Relaxed structures: PtSe2

The crystal structure of PtSe2 was changed from octahedral (1T) to pyrite or trigonal prismatic (2H). The composition was held, and the atoms and the lattice relaxed within each structure's symmetry.

PtSe2 (Pa-3), relaxed in PBE+D3(BJ):
{"group": "Pa-3", "cell": {"a": 6.16}, "sites": [["Pt", "4a", 0, 0, 0], ["Se", "8c", 0.1324, 0.6324, 0.8676]]}

PtSe2 (P63/mmc), relaxed in PBE+D3(BJ):
{"group": "P6_3/mmc", "cell": {"a": 3.569, "c": 10.992}, "sites": [["Pt", "2c", "1/3", "2/3", 0.25], ["Se", "4f", "1/3", "2/3", 0.6116]]}
